Crystal record: Lu2InGa (P4/mmm)

This crystal was built from La2InGa (P4/mmm) by replacing La by Lu.

We optimised the atoms and lattice with plane-wave PBEsol in our DFT code, keeping the symmetry. For comparison we relaxed it with the hybrid HSE06 (our DFT code) and r2SCAN (VASP).

Computing times, on virtual CPUs of a shared AMD EPYC server
Method | k-points | One run
PBEsol (our DFT code) | 9×9×5 | 20 s on 1 CPU
TM (VASP) | 9×9×5 | not given
r2SCAN (VASP) | 9×9×5 | not given
HSE06 (our DFT code) | 7×7×4 | 69 s on 4 CPUs
One run is the wall time to compute the 4-atom cell from scratch, at fixed geometry with those k-points, plus any analysis of its bands, orbitals and charges, which differs between methods.

The Fermi velocity is from interpolated bands, which at times puts it 10 to 20% too low. HSE06 tends to make a metal's bands too wide and its moments too large, so a GGA is often nearer to measurement. The density of states is a broadened average over interpolated bands, and can be 20% or more from the value at the Fermi level itself.

Property | Method and value
Formation energy (eV/atom) | PBEsol gives −0.501, HSE06 gives −0.540, r2SCAN gives −0.545
Volume per atom (Å³) | PBEsol gives 22.08, HSE06 gives 23.35, r2SCAN gives 22.78
Density of states at E_F (states/eV per atom) | PBEsol gives 0.58, HSE06 gives 0.40, r2SCAN gives 0.51
Mean Fermi velocity (10⁵ m/s) | PBEsol gives 4.4, HSE06 gives 5.9, r2SCAN gives 5.2

It has no band gap in PBEsol, and the states at the Fermi level are mainly Lu d. It has none in HSE06 either. With 12×12×6 k-points in place of 9×9×5, PBEsol gives a density of states at E_F of 0.52 states/eV per atom and a mean Fermi velocity of 5.0 × 10⁵ m/s. The machine-learned potential SevenNet-l3i5 has no result, as it relaxes the parent to another structure.

The crystal is tetragonal, P4/mmm (No. 123), with a = 3.328 Å, c = 7.974 Å. Its sites are Ga 1d (1/2, 1/2, 1/2); In 1c (1/2, 1/2, 0); Lu 2g (0, 0, 0.269).